Relaxed structures: GdNiGa4

In GdNiGa4, one Gd atom in 4 was replaced by Zr, Nd or Hf. All runs used one cell of 24 atoms, in which the atoms and the lattice relaxed.

GdNiGa4 (P21/m), spin-polarized, relaxed in PBEsol:
{"group": "P2_1/m", "cell": {"a": 4.068, "b": 6.462, "c": 7.856, "beta": 104.95}, "sites": [["Ga", "2a", 0, 0, 0], ["Ga", "2e", 0.4274, 0.75, 0.8566], ["Ga", "4f", 0.1859, 0.0513, 0.372], ["Gd", "2e", 0.3816, 0.25, 0.7634], ["Ni", "2e", 0.2762, 0.75, 0.5522]]}

GdNiGa4 (P21/m), spin-polarized, relaxed in r2SCAN:
{"group": "P2_1/m", "cell": {"a": 4.086, "b": 6.521, "c": 7.908, "beta": 104.91}, "sites": [["Ga", "2a", 0, 0, 0], ["Ga", "2e", 0.426, 0.75, 0.8542], ["Ga", "4f", 0.1872, 0.0524, 0.3743], ["Gd", "2e", 0.3825, 0.25, 0.7651], ["Ni", "2e", 0.2758, 0.75, 0.5517]]}

GdNiGa4 (P21/m), spin-polarized, relaxed in HSE06:
{"group": "P2_1/m", "cell": {"a": 4.097, "b": 6.554, "c": 7.925, "beta": 104.91}, "sites": [["Ga", "2a", 0, 0, 0], ["Ga", "2e", 0.4252, 0.75, 0.8528], ["Ga", "4f", 0.1872, 0.0523, 0.3744], ["Gd", "2e", 0.3825, 0.25, 0.7652], ["Ni", "2e", 0.2754, 0.75, 0.5508]]}

Zr substituting for Gd in GdNiGa4 (P21/m), 1 in 4, spin-polarized, relaxed in PBEsol:
24
Lattice="4.0243 -0.001 6.4617 4.0243 -0.001 -6.4617 2.0103 7.5372 0" pbc="T T T"
Ga 6.08 4.745 -3.548
Ga 6.061 7.519 -3.194
Ga 4.036 2.791 -2.886
Ga 6.05 1.049 -1.615
Ga 1.994 1.073 -1.615
Ni 1.992 3.385 -1.615
Ni 6.055 3.368 -1.615
Gd 4.023 5.746 -1.615
Zr 8.043 5.806 -1.615
Ga 4.036 2.791 -0.345
Ga 8.04 2.824 -0.323
Ga 6.061 7.519 -0.037
Ga 10.032 7.516 -0.016
Ga 6.08 4.745 0.317
Ga 1.965 4.757 0.315
Gd 2.013 1.77 1.576
Ni 4.023 4.157 1.575
Ga 4.024 6.458 1.609
Ga 8.048 6.457 1.621
Gd 6.038 1.769 1.655
Ni 8.048 4.156 1.656
Ga 5.989 4.756 2.916
Ga 6.008 7.517 3.247
Ga 4.015 2.825 3.554

Zr substituting for Gd in GdNiGa4 (P21/m), 1 in 4, spin-polarized, relaxed in r2SCAN:
24
Lattice="4.0437 -0.0009 6.5138 4.0437 -0.0009 -6.5138 2.0201 7.5793 0" pbc="T T T"
Ga 6.109 4.758 -3.582
Ga 6.093 7.558 -3.214
Ga 4.056 2.823 -2.903
Ga 2.003 1.096 -1.628
Ga 6.078 1.068 -1.628
Ni 2 3.409 -1.628
Ni 6.086 3.389 -1.628
Gd 4.043 5.789 -1.628
Zr 8.082 5.853 -1.628
Ga 4.056 2.823 -0.354
Ga 8.078 2.858 -0.333
Ga 6.093 7.558 -0.043
Ga 10.077 7.554 -0.023
Ga 1.975 4.772 0.324
Ga 6.109 4.758 0.325
Gd 2.023 1.766 1.586
Ni 4.043 4.176 1.588
Ga 4.044 6.476 1.627
Ga 8.088 6.476 1.63
Gd 6.067 1.765 1.671
Ni 8.086 4.175 1.669
Ga 6.018 4.771 2.933
Ga 6.034 7.555 3.279
Ga 4.034 2.859 3.59

Zr substituting for Gd in GdNiGa4 (P21/m), 1 in 4, spin-polarized, relaxed in HSE06:
24
Lattice="4.0514 -0.0011 6.5425 4.0514 -0.0011 -6.5425 2.0235 7.5954 0" pbc="T T T"
Ga 6.122 4.768 -3.597
Ga 6.106 7.574 -3.229
Ga 4.064 2.831 -2.916
Ga 2.006 1.109 -1.636
Ga 6.09 1.078 -1.636
Ni 2.002 3.423 -1.636
Ni 6.098 3.401 -1.636
Gd 4.051 5.803 -1.636
Zr 8.098 5.871 -1.636
Ga 4.064 2.831 -0.355
Ga 8.092 2.864 -0.335
Ga 6.106 7.574 -0.043
Ga 10.094 7.57 -0.023
Ga 1.977 4.78 0.324
Ga 6.122 4.768 0.326
Gd 2.027 1.766 1.592
Ni 4.05 4.179 1.594
Ga 4.052 6.48 1.632
Ga 8.103 6.479 1.64
Gd 6.078 1.765 1.679
Ni 8.102 4.178 1.677
Ga 6.028 4.779 2.947
Ga 6.042 7.571 3.294
Ga 4.041 2.865 3.606

Hf substituting for Gd in GdNiGa4 (P21/m), 1 in 4, spin-polarized, relaxed in PBEsol:
24
Lattice="4.0165 -0.0009 6.4756 4.0165 -0.0009 -6.4756 2.0064 7.5182 0" pbc="T T T"
Ga 6.076 4.74 -3.555
Ga 6.058 7.497 -3.191
Ga 4.03 2.78 -2.886
Ga 6.039 1.032 -1.619
Ga 1.99 1.066 -1.619
Ni 1.979 3.382 -1.619
Ni 6.052 3.362 -1.619
Gd 4.015 5.723 -1.619
Hf 8.027 5.766 -1.619
Ga 4.03 2.78 -0.351
Ga 8.022 2.816 -0.32
Ga 6.058 7.497 -0.047
Ga 10.005 7.495 -0.023
Ga 6.076 4.74 0.317
Ga 1.952 4.753 0.316
Gd 2.01 1.774 1.575
Ni 4.015 4.146 1.566
Ga 4.016 6.449 1.608
Ga 8.033 6.448 1.63
Gd 6.026 1.774 1.662
Ni 8.031 4.145 1.672
Ga 5.969 4.752 2.922
Ga 5.988 7.496 3.261
Ga 4.006 2.817 3.558

Hf substituting for Gd in GdNiGa4 (P21/m), 1 in 4, spin-polarized, relaxed in r2SCAN:
24
Lattice="4.0347 -0.0007 6.5264 4.0347 -0.0007 -6.5264 2.0161 7.5575 0" pbc="T T T"
Ga 6.105 4.754 -3.588
Ga 6.091 7.533 -3.206
Ga 4.049 2.81 -2.902
Ga 1.999 1.087 -1.632
Ga 6.066 1.05 -1.632
Ni 1.986 3.404 -1.632
Ni 6.082 3.383 -1.632
Gd 4.034 5.763 -1.632
Hf 8.064 5.808 -1.632
Ga 4.049 2.81 -0.361
Ga 8.058 2.852 -0.329
Ga 6.091 7.533 -0.058
Ga 10.045 7.531 -0.034
Ga 1.96 4.768 0.323
Ga 6.105 4.754 0.325
Gd 2.019 1.769 1.584
Ni 4.033 4.164 1.576
Ga 4.035 6.466 1.627
Ga 8.07 6.465 1.636
Gd 6.054 1.769 1.679
Ni 8.068 4.164 1.687
Ga 5.995 4.768 2.94
Ga 6.01 7.531 3.297
Ga 4.024 2.852 3.593

Hf substituting for Gd in GdNiGa4 (P21/m), 1 in 4, spin-polarized, relaxed in HSE06:
24
Lattice="4.044 -0.0009 6.5574 4.044 -0.0009 -6.5574 2.0203 7.5784 0" pbc="T T T"
Ga 6.118 4.765 -3.606
Ga 6.104 7.556 -3.225
Ga 4.058 2.822 -2.917
Ga 2.003 1.1 -1.639
Ga 6.079 1.064 -1.639
Ni 1.989 3.419 -1.639
Ni 6.096 3.398 -1.639
Gd 4.043 5.781 -1.639
Hf 8.083 5.831 -1.639
Ga 4.058 2.822 -0.362
Ga 8.076 2.857 -0.332
Ga 6.104 7.556 -0.053
Ga 10.068 7.553 -0.031
Ga 1.966 4.776 0.325
Ga 6.118 4.765 0.327
Gd 2.023 1.771 1.592
Ni 4.043 4.17 1.586
Ga 4.044 6.473 1.631
Ga 8.088 6.472 1.647
Gd 6.067 1.77 1.687
Ni 8.087 4.169 1.693
Ga 6.01 4.775 2.953
Ga 6.024 7.553 3.31
Ga 4.032 2.858 3.611
